Cubic Mn8Pd4B from first principles

The starting structure is that of Mg8Pt4B (Fd-3m), with Mg replaced by Mn, and Pt replaced by Pd.

Method
VASP relaxed the atoms and the lattice in PBE, with PBE PAW potentials (B, Mn_pv, Pd), a 520 eV cutoff, Gaussian smearing of 0.1 eV and 4×4×4 k-points along the computed cell's own vectors. The spins are collinear and spin–orbit coupling is left out, so no moment has an orbital part. An atom's moment is the part within a sphere round it, so the atoms' moments needn't add up to the cell's. In a test, such moments on V to Ni lay typically 0.2 to 0.4 μB from measured ordered moments.

Computing times, on virtual CPUs of a shared Intel Xeon server
Method | k-points | Work | Runs | Total CPU time
PBE (VASP) | 4×4×4 | 1 cell of 26 atoms, relaxed | 5 | 2.3 h
A total includes any relaxation, mostly from another method's geometry, and further runs for band edges, spin states, other properties or references, whose cells and meshes can differ.

A machine-learned potential finds that the relaxed structure, once disturbed, distorts and gains about 6 meV per atom or more. The PBE formation energy is against the pure elements, each relaxed by the same method, and has no fitted corrections. In a test on known compounds, such values lay typically 0.05 eV per atom from measured enthalpies, and over 0.18 in one case of ten.

Structure
The crystal is cubic, Fd-3m (No. 227, origin choice 1), with a = 11.784 Å. These and the sites are of the conventional cell, and the computed one has 26 atoms.

Element | Site | Position | Spin moment in PBE (μB)
B | 8b | 0, 0, 1/2 | −0.08
Mn | 48f | 0, 0, 0.1899 | 3.81
Mn | 16d | 0.1250, 0.1250, 0.6250 | 3.59
Pd | 32e | 0.0990, 0.0990, 0.4010 | 0.14

Results
Net spin moment of the 26-atom cell: PBE gives 63.16 μB
Formation energy: PBE gives 0.261 eV/atom
Volume: PBE gives 15.73 Å³ per atom

In PBE the state given has parallel spins, and no gap or one of under 0.1 eV. Its spins started with sizes of 4 μB on Mn. The crystal was relaxed from a start with parallel spins. No other order was tried, so the true one is left open. The relaxation kept the symmetry of the atoms and their starting spins. Any distortions of under 0.02 Å were then averaged out.

As the formation energy is positive, the crystal is unstable against its elements in this method.